Crystal record: La3PS2 (Immm)

This crystal was modelled from Y3PS2 (Immm) by replacing Y by La.

Method
We optimised the atoms and lattice with plane-wave PBEsol in our DFT code, keeping the symmetry. For comparison we relaxed it with the hybrid HSE06 (our DFT code) and the machine-learned potential SevenNet-l3i5.

Computing times, on virtual CPUs of a shared AMD EPYC server
Method | k-points | One run
PBEsol (our DFT code) | 10×10×10 | 58 s on 1 CPU
r2SCAN (our DFT code) | 10×10×10 | 50 s on 1 CPU
MS1 (VASP) | 10×10×10 | not given
HSE06 (our DFT code) | 8×8×8 | 34 s on 8 CPUs
SevenNet-l3i5 | n/a | under 1 s on 1 CPU
One run is the wall time to compute the 6-atom cell from scratch, at fixed geometry with those k-points, plus any analysis of its bands, orbitals and charges, which differs between methods.

The formation energy's elemental references include orthorhombic P and the S8 molecule. HSE06 tends to make a metal's bands too wide and its moments too large, so a GGA is often nearer to measurement. The density of states is a broadened average over interpolated bands, and can be 20% or more from the value at the Fermi level itself.

Structure
The crystal is orthorhombic (Immm). Its primitive cell in JSON:
{"lattice_angstrom": [[-4.1528, 0.0, 0.0], [0.0, 5.861, 0.0], [2.0764, -2.9305, -6.2178]], "species": ["P", "S", "S", "La", "La", "La"], "fractional": [[0.0, 0.5, 0.0], [0.3336, 0.8336, 0.6671], [0.6664, 0.1664, 0.3329], [0.0, 0.0, 0.0], [0.6648, 0.6648, 0.3295], [0.3352, 0.3352, 0.6705]]}

Properties
Formation energy (eV/atom): PBEsol gives −2.066, HSE06 gives −2.226, SevenNet-l3i5 gives −2.035
Volume per atom (Å³): PBEsol gives 25.22, HSE06 gives 25.96, SevenNet-l3i5 gives 26.22
Bulk modulus (GPa): PBEsol gives 86, HSE06 gives 83, SevenNet-l3i5 gives 72
Density of states at E_F (states/eV per atom): PBEsol gives 0.43, HSE06 gives 0.34
Shear modulus (GPa): PBEsol gives 46, HSE06 gives 48, SevenNet-l3i5 gives 35
Debye temperature from elasticity (K): PBEsol gives 325, HSE06 gives 332, SevenNet-l3i5 gives 283

It has no band gap in PBEsol, and the states at the Fermi level are mainly La d. It has none in HSE06 either.

Stability
At 0 K, PBEsol finds no imaginary vibration at the zone centre.